Monoclinic Pd4PtSe from first principles

Pd4PtSe was modelled from Pd5Te (C2/m) by replacing 20% of the Pd by Pt in an ordered pattern, then replacing Te by Se.

Our DFT code relaxed the cell in PBEsol, with our DFT code's soft PAW datasets, plane waves to 420 eV, Gaussian smearing of 0.1 eV.

Computing times, on virtual CPUs of a shared AMD EPYC server
Method | k-points | One run
PBEsol (our DFT code) | 11×11×8 | 85 s on 1 CPU
MGGAC (VASP) | 11×11×8 | not given
PBEsol+DMFT (w2dynamics) | 8×8×8 | not given
One run is the wall time to compute the 6-atom cell from scratch, at fixed geometry with those k-points, plus any analysis of its bands, orbitals and charges, which differs between methods. DMFT's k-points and times are for primitive cells, which can have fewer atoms, and one run covers its bands and all the iterations of its loop.

The cell's proportions changed by 32% as it relaxed. A machine-learned potential finds that this structure, once disturbed, distorts and gains at least 6 meV per atom. The density of states is a broadened average over interpolated bands, and can be 20% or more from the value at the Fermi level itself.

The crystal is monoclinic (C2/m). Its primitive cell in POSCAR format:
Pd4PtSe
1.0
4.5734 -2.1692 0.0094
4.5734 2.1692 0.0094
-2.9259 0 4.527
Pt Pd Se
1 4 1
Direct
0 0 0
0.3118 0.3118 0.6778
0.6882 0.6882 0.3222
0.3551 0.3551 0.2062
0.6449 0.6449 0.7938
0 0 0.5

Method | Formation energy (eV/atom) | Volume per atom (Å³) | Density of states at E_F (states/eV per atom) | Highest phonon at Γ (cm⁻¹)
PBEsol | −0.069 | 14.99 | 0.74 | 215

It has no band gap in PBEsol. r2SCAN in our DFT code has no result, as it relaxes the parent to another structure. r2SCAN in the program VASP has no result, as it relaxes the parent to another structure. Dynamical mean-field theory (PBEsol+DMFT in w2dynamics; U = 5.1 eV and J = 0.7 eV on Pd d; a static U of 3 eV on Se p) describes the paramagnet at 600 K. Such results depend on U and J, and some true Mott insulators stay metals. The paramagnet is a Fermi liquid. It has a mass enhancement of 1.1 and no large unscreened d moment.

At 0 K, PBEsol finds no imaginary vibration at the zone centre.